Computed properties of CsK2H6N3 (Cm)

This crystal was derived from CsH2N (Cm) by replacing 66.7% of the Cs by K in an ordered pattern.

HSE06: hybrid DFT (our DFT code), gave the structure
r2SCAN: meta-GGA DFT (our DFT code), relaxed for itself
RPA@r2SCAN: random-phase approximation (VASP), at the HSE06 geometry

Computing times, on virtual CPUs of a shared AMD EPYC server
Method | k-points | One run
HSE06 (our DFT code) | 6×6×4 | 1.8 min on 2 CPUs
r2SCAN (our DFT code) | 6×6×4 | 75 s on 1 CPU
revTPSS (VASP) | 6×6×4 | not given
mTASK (VASP) | 6×6×4 | not given
RPA@r2SCAN (VASP) | n/a | not given
One run is the wall time to compute the 12-atom cell from scratch, at fixed geometry with those k-points, plus any analysis of its bands, orbitals and charges, which differs between methods. The RPA's time for a cell covers about twenty starts of its program, on the primitive cell and several k-meshes, which count as one run.

The RPA's numerical error is about 5 meV per atom in a crystal with a clear gap and 15 in one without, or at times three times that, so it doesn't resolve smaller differences.

Property | HSE06 | r2SCAN | RPA@r2SCAN
Band gap (eV) | 3.25 | 2.51 | n/a
Formation energy (eV/atom) | −0.335 | −0.396 | −0.331
Volume per atom (Å³) | 16.03 | 15.46 | n/a
Harmonic-mean electron mass (m_e) | n/a | 0.435 | n/a

In HSE06 the gap is direct in this ordered cell. mTASK in the program VASP disagrees on the band gap, giving 5.98 eV. The cohesive energies that follow leave out zero-point motion and spin-orbit coupling. Auxiliary-field quantum Monte Carlo (AFQMC, in our DFT code with VASP) gives a cohesive energy of 2.98 ± 0.07 eV/atom at the HSE06 geometry, while PBEsol gives 3.11, r2SCAN gives 2.95, Hartree-Fock gives 1.78 and the RPA on Hartree-Fock's orbitals gives 2.72.

At 0 K, HSE06 finds no imaginary vibration at the zone centre, though PBEsol in our DFT code finds it unstable against strain.

The crystal is monoclinic (Cm). Its primitive cell in POSCAR format:
CsK2H6N3
1.0
0 4.6735 0
-5.1322 2.3367 -3.6019
-1.8125 0 6.7472
H N K Cs
6 3 2 1
Direct
0.0521 0.8959 0.5993
0.4317 0.1365 0.2277
0.7357 0.5287 0.8594
0.9556 0.0888 0.4992
0.3361 0.3279 0.127
0.6257 0.7487 0.7927
0.9658 0.0683 0.6383
0.3454 0.3091 0.2667
0.649 0.7019 0.9192
0.9985 0.003 0.0037
0.3291 0.3417 0.671
0.6679 0.6643 0.3329